Relaxed structures: Cs2HgO2

Films of Cs2HgO2 with (110) faces were cut to different thicknesses. Each has the bulk's composition, and bare surfaces. The in-plane lattice was held at the bulk's, and all atoms relaxed.

Cs2HgO2 (I4/mmm), relaxed in PBE (Quantum ESPRESSO):
{"group": "I4/mmm", "cell": {"a": 4.538, "c": 14.531}, "sites": [["Cs", "4e", 0, 0, 0.3362], ["Hg", "2a", 0, 0, 0], ["O", "4e", 0, 0, 0.1367]]}

The (110) surface of Cs2HgO2 (I4/mmm), 6.4 Å film, relaxed in PBE (Quantum ESPRESSO):
10
Lattice="6.417 0 0 -3.2085 7.266 0 0 0 16.2119" pbc="T T F"
Cs 0 2.436 6.481
Cs 3.208 4.83 6.481
Hg 3.208 0 6.685
O 3.208 1.989 6.727
O 0 5.277 6.727
Hg 0 0 9.527
O 0 1.989 9.485
O 3.208 5.277 9.485
Cs 3.208 2.436 9.731
Cs 0 4.83 9.731

The (110) surface of Cs2HgO2 (I4/mmm), 9.6 Å film, relaxed in PBE (Quantum ESPRESSO):
15
Lattice="6.417 0 0 -3.2085 7.266 0 0 0 19.4239" pbc="T T F"
Cs 0 2.443 6.521
Cs 3.208 4.823 6.521
Hg 3.208 0 6.555
O 3.208 1.989 6.602
O 0 5.277 6.602
Hg 0 0 9.712
O 0 1.988 9.712
Cs 3.208 2.357 9.712
Cs 0 4.909 9.712
O 3.208 5.278 9.712
O 3.208 1.989 12.822
O 0 5.277 12.822
Hg 3.208 0 12.869
Cs 0 2.443 12.903
Cs 3.208 4.823 12.903

The (110) surface of Cs2HgO2 (I4/mmm), 12.8 Å film, relaxed in PBE (Quantum ESPRESSO):
20
Lattice="6.417 0 0 -3.2085 7.266 0 0 0 22.6358" pbc="T T F"
Cs 0 2.447 6.508
Cs 3.208 4.819 6.508
Hg 3.208 0 6.606
O 3.208 1.988 6.651
O 0 5.278 6.651
Hg 0 0 9.617
O 0 1.987 9.616
O 3.208 5.279 9.616
Cs 3.208 2.367 9.738
Cs 0 4.899 9.738
Cs 0 2.367 12.898
Cs 3.208 4.899 12.898
Hg 3.208 0 13.018
O 3.208 1.987 13.02
O 0 5.279 13.02
Hg 0 0 16.03
O 0 1.988 15.985
O 3.208 5.278 15.985
Cs 3.208 2.447 16.127
Cs 0 4.819 16.127
